Relaxed structures: TiSn2

One point defect at a time was put into TiSn2: Ti vacancy; Sn vacancy (4-fold site). The perfect cell has 36 atoms. Its lattice was held, and the atoms relaxed.

A neutral Ti vacancy in TiSn2 (Fddd), 36-atom cell, relaxed in r2SCAN:
35
Lattice="0 -9.7596 0 8.5695 4.8798 0 0 4.8798 9.6412" pbc="T T T"
Sn 0.022 -3.239 0.035
Sn 2.835 -1.641 0.035
Sn 5.713 0 1.617
Sn 2.876 -4.844 1.88
Sn 8.55 4.844 1.88
Ti 7.158 -2.44 2.326
Ti 4.268 2.44 2.326
Ti 1.428 -2.44 2.432
Ti 5.713 -4.88 2.503
Ti 2.859 -0.006 2.472
Ti 8.567 0.006 2.472
Sn 1.428 -7.32 2.947
Sn 4.327 -2.383 3.018
Sn 7.099 2.383 3.018
Sn 1.471 -4.079 4.836
Sn 1.386 -0.801 4.836
Sn 7.138 -0.807 4.803
Sn 4.289 0.807 4.803
Sn 4.311 4.046 4.859
Sn 7.115 5.713 4.859
Sn 4.364 -2.546 6.658
Sn 1.428 2.44 6.728
Sn 7.062 2.546 6.658
Ti 0.024 -0.045 7.178
Ti 5.713 0 7.168
Ti 2.833 4.925 7.178
Ti 4.237 2.475 7.316
Ti 7.189 7.284 7.316
Sn 0.027 -4.77 7.649
Sn 2.829 -0.109 7.649
Sn 5.713 4.88 8.062
Sn 2.806 -3.261 9.56
Sn 0.05 -1.619 9.56
Sn 5.726 -1.612 9.631
Sn 5.7 1.612 9.631

A neutral Ti vacancy in TiSn2 (Fddd), 36-atom cell, relaxed in PBEsol:
35
Lattice="0 -9.6691 0 8.465 4.8346 0 0 4.8346 9.5114" pbc="T T T"
Sn 0.011 -3.196 0.018
Sn 2.811 -1.638 0.018
Sn 2.82 -4.825 1.747
Sn 0.002 -0.01 1.747
Sn 5.643 0 1.665
Ti 7.066 -2.42 2.308
Ti 4.22 2.42 2.308
Ti 5.643 -4.835 2.439
Ti 1.411 -2.417 2.385
Ti 2.825 -0.006 2.439
Ti 8.462 0.006 2.439
Sn 1.411 -7.252 3.042
Sn 4.248 -2.401 3.04
Sn 7.038 2.401 3.04
Sn 1.439 -4.033 4.79
Sn 1.383 -0.802 4.79
Sn 7.056 -0.793 4.759
Sn 4.23 0.793 4.759
Sn 4.258 4.026 4.769
Sn 7.029 5.643 4.769
Sn 4.258 -2.468 6.485
Sn 1.411 2.417 6.466
Sn 7.028 2.468 6.485
Ti 0.001 -0.027 7.093
Ti 5.643 0 7.092
Ti 2.821 4.862 7.093
Ti 4.193 2.438 7.191
Ti 7.093 7.232 7.191
Sn 0.053 -4.751 7.703
Sn 2.769 -0.084 7.703
Sn 5.643 4.835 7.869
Sn 2.848 -3.243 9.442
Sn 8.439 3.243 9.442
Sn 5.618 1.622 9.502
Sn 5.668 8.048 9.502

A neutral Sn vacancy (4-fold site) in TiSn2 (Fddd), 36-atom cell, relaxed in r2SCAN:
{"group": "C2", "cell": {"a": 17.139, "b": 9.76, "c": 12.899, "beta": 131.63}, "sites": [["Sn", "2a", 0, 0.0016, 0], ["Sn", "2a", 0, 0.3363, 0], ["Sn", "2b", 0, 0.5812, 0.5], ["Sn", "4c", 0.0588, 0.1649, 0.7818], ["Sn", "4c", 0.0736, 0.4217, 0.309], ["Sn", "4c", 0.0819, 0.9158, 0.6648], ["Sn", "4c", 0.0853, 0.6683, 0.1686], ["Sn", "4c", 0.1646, 0.75, 0.498], ["Sn", "4c", 0.1694, 0.834, 0.0011], ["Sn", "4c", 0.1719, 0.4996, 0.0032], ["Sn", "4c", 0.1777, 0.0799, 0.5032], ["Sn", "4c", 0.2355, 0.6696, 0.8063], ["Sn", "4c", 0.243, 0.9119, 0.3145], ["Ti", "4c", 0.0383, 0.6678, 0.7439], ["Ti", "4c", 0.0388, 0.9159, 0.2415], ["Ti", "4c", 0.1269, 0.4211, 0.7565], ["Ti", "4c", 0.1295, 0.1651, 0.2567], ["Ti", "4c", 0.2062, 0.4179, 0.2443], ["Ti", "4c", 0.207, 0.1634, 0.7446]]}

A neutral Sn vacancy (4-fold site) in TiSn2 (Fddd), 36-atom cell, relaxed in PBEsol:
{"group": "C2", "cell": {"a": 16.93, "b": 9.669, "c": 12.733, "beta": 131.67}, "sites": [["Sn", "2a", 0, 0.3347, 0], ["Sn", "2a", 0, 0.9961, 0], ["Sn", "2b", 0, 0.2489, 0.5], ["Sn", "4c", 0.0767, 0.1662, 0.8188], ["Sn", "4c", 0.0769, 0.4199, 0.3257], ["Sn", "4c", 0.0865, 0.6653, 0.1749], ["Sn", "4c", 0.088, 0.9179, 0.6737], ["Sn", "4c", 0.1656, 0.0843, 0.5003], ["Sn", "4c", 0.1665, 0.4989, 0.9981], ["Sn", "4c", 0.1675, 0.8342, 0.9986], ["Sn", "4c", 0.1722, 0.7493, 0.5007], ["Sn", "4c", 0.2348, 0.6667, 0.8033], ["Sn", "4c", 0.2417, 0.9149, 0.3213], ["Ti", "4c", 0.0382, 0.9141, 0.2459], ["Ti", "4c", 0.0385, 0.6688, 0.7441], ["Ti", "4c", 0.1253, 0.1678, 0.2544], ["Ti", "4c", 0.1289, 0.4137, 0.7547], ["Ti", "4c", 0.2035, 0.4179, 0.2433], ["Ti", "4c", 0.2058, 0.1671, 0.7446]]}
